Relaxed structures: CrAs2

Films of CrAs2 were cut with (100) or (110) faces. Each has the bulk's composition, and bare surfaces. The in-plane lattice was held at the bulk's, and all atoms relaxed.

The (100) surface of CrAs2 (C2/m), 7.6 Å film, spin-polarized, relaxed in r2SCAN (VASP):
12
Lattice="7.3986 0 0 0 3.2008 0 0 0 19.1616" pbc="T T F"
As 1.222 1.6 6.394
As 4.033 0 6.72
Cr 6.757 0 7.023
As 5.372 1.6 8.338
Cr 2.942 1.6 8.396
As 1.053 0 8.823
As 3.369 0 10.338
Cr 1.48 1.6 10.765
As 6.448 1.6 10.824
Cr 5.064 0 12.138
As 0.389 0 12.441
As 3.2 1.6 12.768

The (110) surface of CrAs2 (C2/m), 8.8 Å film, relaxed in r2SCAN (VASP) (doubtful):
18
Lattice="4.7006 0.0139 0 -1.2351 6.523 0 0 0 21.2221" pbc="T T F"
As 0.457 0.953 6.591
As -0.7 3.938 6.978
Cr 3.046 1.748 7.355
As 1.676 3.69 7.977
Cr 3.003 5.908 8.202
As 1.933 0.079 8.743
As 4.202 1.652 9.488
Cr 1.923 2.377 10.146
As 3.156 4.55 10.146
As 0.694 4.285 11.076
Cr 1.927 6.458 11.076
As 0.883 0.66 11.735
As 3.153 2.233 12.479
Cr 0.847 2.927 13.02
As 2.174 5.145 13.245
Cr 2.039 0.564 13.867
As -0.15 4.883 14.244
As -0.072 1.345 14.631

The (110) surface of CrAs2 (C2/m), 8.8 Å film, relaxed in PBEsol (GPAW) (doubtful):
18
Lattice="4.6801 -0.0012 0 -1.2504 6.4763 0 0 0 21.2221" pbc="T T F"
As 0.493 1.013 6.646
As -0.73 3.946 7.009
Cr 2.998 1.741 7.388
As 1.621 3.662 8.003
Cr 2.959 5.881 8.228
As 1.9 0.06 8.779
As 4.197 1.652 9.49
As 3.127 4.508 10.143
Cr 1.91 2.346 10.155
As 0.678 4.246 11.079
Cr 1.896 6.408 11.067
As 0.859 0.626 11.732
As 3.156 2.217 12.444
Cr 0.847 2.873 12.994
As 2.185 5.092 13.219
Cr 2.058 0.537 13.834
As -0.144 4.809 14.213
As -0.117 1.266 14.576
